Relaxed structures: BiAsSeTe2

Sheets with different numbers of (0001) layers were taken from layered BiAsSeTe2, stacked as in the bulk. Indices refer to the conventional cell of the ordered crystal (R3m). Each sheet stands free in vacuum, and its atoms and in-plane lattice relaxed.

A sheet of BiAsSeTe2 (R3m), 3 layers, relaxed in PBE+D3(BJ) (GPAW):
15
Lattice="4.1053 0 0 -2.0527 3.5553 0 0 0 39.1149" pbc="T T F"
Te 0 2.37 6.42
As 2.053 1.185 7.955
Se 0 0 9.564
Bi 0 2.37 11.472
Te 2.053 1.185 13.353
Te 0 0 16.093
As 0 2.37 17.633
Se 2.053 1.185 19.237
Bi 0 0 21.144
Te 0 2.37 23.023
Te 2.053 1.185 25.762
As 0 0 27.309
Se 0 2.37 28.908
Bi 2.053 1.185 30.825
Te 0 0 32.69
